Relaxed structures: GaB3N2P2

In GaB3N2P2, every P atom was replaced by As or Sb. Each began in the structure of GaB3N2P2, and the atoms and the lattice relaxed within its symmetry.

GaB3N2As2 (Pmm2), held on the lattice of GaB3N2P2, relaxed in rVV10 (VASP):
{"group": "Pmm2", "cell": {"a": 3.076, "b": 6.763, "c": 5.375}, "sites": [["As", "1a", 0, 0, 0.2623], ["As", "1b", 0, 0.5, 0.7649], ["B", "1b", 0, 0.5, 0.3814], ["B", "1c", 0.5, 0, 0.4495], ["B", "1d", 0.5, 0.5, 0.9857], ["Ga", "1a", 0, 0, 0.8631], ["N", "1c", 0.5, 0, 0.7019], ["N", "1d", 0.5, 0.5, 0.2578]]}
